Relaxed structures: PtGaGe

One point defect at a time was put into PtGaGe: Ga vacancy; Ge-on-Ga antisite; Ge-on-Pt antisite. The perfect cell has 24 atoms. Its lattice was held, and the atoms relaxed.

PtGaGe (F-43m), relaxed in r2SCAN+D3(BJ)-ATM+SOC:
{"group": "F-43m", "cell": {"a": 5.942}, "sites": [["Ga", "4d", 0.25, 0.25, 0.75], ["Ge", "4c", 0.25, 0.25, 0.25], ["Pt", "4a", 0, 0, 0]]}

A neutral Ga vacancy in PtGaGe (F-43m), 24-atom cell, relaxed in r2SCAN:
{"group": "F-43m", "cell": {"a": 11.937}, "sites": [["Ga", "4c", 0.25, 0.25, 0.25], ["Ga", "24f", 0, 0, 0.2477], ["Ge", "4a", 0, 0, 0], ["Ge", "4b", 0, 0, 0.5], ["Ge", "24g", 0.0062, 0.25, 0.75], ["Pt", "16e", 0.1227, 0.1227, 0.6227], ["Pt", "16e", 0.1258, 0.1258, 0.1258]]}

A neutral Ga vacancy in PtGaGe (F-43m), 24-atom cell, relaxed in PBEsol:
{"group": "F-43m", "cell": {"a": 11.91}, "sites": [["Ga", "4c", 0.25, 0.25, 0.25], ["Ga", "24f", 0, 0, 0.2478], ["Ge", "4a", 0, 0, 0], ["Ge", "4b", 0, 0, 0.5], ["Ge", "24g", 0.0064, 0.25, 0.75], ["Pt", "16e", 0.123, 0.123, 0.623], ["Pt", "16e", 0.126, 0.126, 0.126]]}

A neutral Ga vacancy in PtGaGe (F-43m), 24-atom cell, relaxed in r2SCAN+D3(BJ)-ATM+SOC:
{"group": "F-43m", "cell": {"a": 11.883}, "sites": [["Ga", "4c", 0.25, 0.25, 0.25], ["Ga", "24f", 0, 0, 0.2479], ["Ge", "4a", 0, 0, 0], ["Ge", "4b", 0, 0, 0.5], ["Ge", "24g", 0.0062, 0.25, 0.75], ["Pt", "16e", 0.1229, 0.1229, 0.6229], ["Pt", "16e", 0.1257, 0.1257, 0.1257]]}

A neutral Ge-on-Ga antisite in PtGaGe (F-43m), 24-atom cell, relaxed in r2SCAN:
{"group": "F-43m", "cell": {"a": 11.937}, "sites": [["Ga", "4c", 0.25, 0.25, 0.25], ["Ga", "24f", 0, 0, 0.2503], ["Ge", "4a", 0, 0, 0], ["Ge", "4b", 0, 0, 0.5], ["Ge", "4d", 0.25, 0.25, 0.75], ["Ge", "24g", 0.0025, 0.25, 0.25], ["Pt", "16e", 0.1243, 0.1243, 0.1243], ["Pt", "16e", 0.1254, 0.1254, 0.6254]]}

A neutral Ge-on-Ga antisite in PtGaGe (F-43m), 24-atom cell, relaxed in PBEsol:
{"group": "F-43m", "cell": {"a": 11.91}, "sites": [["Ga", "4c", 0.25, 0.25, 0.25], ["Ga", "24f", 0, 0, 0.2503], ["Ge", "4a", 0, 0, 0], ["Ge", "4b", 0, 0, 0.5], ["Ge", "4d", 0.25, 0.25, 0.75], ["Ge", "24g", 0.0023, 0.25, 0.25], ["Pt", "16e", 0.1243, 0.1243, 0.1243], ["Pt", "16e", 0.1254, 0.1254, 0.6254]]}

A neutral Ge-on-Ga antisite in PtGaGe (F-43m), 24-atom cell, relaxed in r2SCAN+D3(BJ)-ATM+SOC:
{"group": "F-43m", "cell": {"a": 11.883}, "sites": [["Ga", "4c", 0.25, 0.25, 0.25], ["Ga", "24f", 0, 0, 0.2503], ["Ge", "4a", 0, 0, 0], ["Ge", "4b", 0, 0, 0.5], ["Ge", "4d", 0.25, 0.25, 0.75], ["Ge", "24g", 0.0024, 0.25, 0.25], ["Pt", "16e", 0.1244, 0.1244, 0.1244], ["Pt", "16e", 0.1255, 0.1255, 0.6255]]}

A neutral Ge-on-Pt antisite in PtGaGe (F-43m), 24-atom cell, relaxed in r2SCAN:
{"group": "F-43m", "cell": {"a": 11.937}, "sites": [["Ga", "16e", 0.1243, 0.1243, 0.6243], ["Ga", "16e", 0.1314, 0.1314, 0.1314], ["Ge", "4a", 0, 0, 0], ["Ge", "16e", 0.1237, 0.1237, 0.3763], ["Ge", "16e", 0.1289, 0.1289, 0.8711], ["Pt", "4b", 0, 0, 0.5], ["Pt", "24g", 0.0004, 0.25, 0.75]]}

A neutral Ge-on-Pt antisite in PtGaGe (F-43m), 24-atom cell, relaxed in PBEsol:
{"group": "F-43m", "cell": {"a": 11.91}, "sites": [["Ga", "16e", 0.1242, 0.1242, 0.6242], ["Ga", "16e", 0.1304, 0.1304, 0.1304], ["Ge", "4a", 0, 0, 0], ["Ge", "16e", 0.1239, 0.1239, 0.3761], ["Ge", "16e", 0.1291, 0.1291, 0.8709], ["Pt", "4b", 0, 0, 0.5], ["Pt", "24g", 0.0002, 0.25, 0.75]]}

A neutral Ge-on-Pt antisite in PtGaGe (F-43m), 24-atom cell, relaxed in r2SCAN+D3(BJ)-ATM+SOC:
{"group": "F-43m", "cell": {"a": 11.883}, "sites": [["Ga", "16e", 0.1242, 0.1242, 0.6242], ["Ga", "16e", 0.1315, 0.1315, 0.1315], ["Ge", "4a", 0, 0, 0], ["Ge", "16e", 0.1236, 0.1236, 0.3764], ["Ge", "16e", 0.1289, 0.1289, 0.8711], ["Pt", "4b", 0, 0, 0.5], ["Pt", "24g", 0.0004, 0.25, 0.75]]}
